LiAlSn2O6 (Pmm2)

LiAlSn2O6 was modelled from LiAlZr2O6 (Pmm2; itself made from PbTiO3 by substitution) by replacing Zr by Sn.

How was it computed?
Quantum ESPRESSO relaxed the cell in PBE, with PseudoDojo 0.4.1 norm-conserving PBE pseudopotentials, cutoffs of 80 Ry for the orbitals and 320 Ry for the density, and Gaussian smearing of 0.02 eV. That geometry also served for LAK (VASP). A copy was also relaxed with the machine-learned potential SevenNet-l3i5.

Computing times, on virtual CPUs of a shared server
Method | k-points | One run
PBE (Quantum ESPRESSO) | 7×3×6 | 2.8 min on 4 CPUs
LAK (VASP) | 7×3×6 | not given
SevenNet-l3i5 | n/a | under 1 s on 1 CPU
One run is the wall time to compute the 10-atom cell from scratch, at fixed geometry with those k-points, plus any analysis of its bands, orbitals and charges, which differs between methods.

A machine-learned potential finds that this structure, once disturbed, distorts and gains at least 168 meV per atom.

Where are the atoms?
The crystal is orthorhombic (Pmm2). Its primitive cell in fractional coordinates:
a, b, c = 3.324, 9.55, 3.975 Å; α, β, γ = 90°, 90°, 90°
Li 0 0.5 0.9405
O 0.5 0 0.8502
O 0 0.1604 0.4462
O 0.5 0.329 0.9454
O 0.5 0.5 0.4482
O 0 0.8396 0.4462
O 0.5 0.671 0.9454
Al 0 0 0.7104
Sn 0.5 0.2862 0.4436
Sn 0.5 0.7138 0.4436

Li has 8 O at 2.33 to 2.61 Å; Al has 4 O at 1.75 to 1.86 Å; Sn has 5 O at 2.02 to 2.05 Å.

What is known of its stability?
At 0 K, SevenNet-l3i5 finds it unstable, with imaginary vibration at the zone centre (down to 277i cm⁻¹).

What does the calculation predict?
Property | Method and value
Band gap (eV) | PBE gives 0.00, LAK gives 0.50
Formation energy (eV/atom) | PBE gives −1.682, SevenNet-l3i5 gives −1.742
Volume per atom (Å³) | PBE gives 12.62, SevenNet-l3i5 gives 12.59
Harmonic-mean electron mass (m_e) | LAK gives 0.266
Harmonic-mean hole mass (m_e) | LAK gives 2.32

It has no band gap in PBE.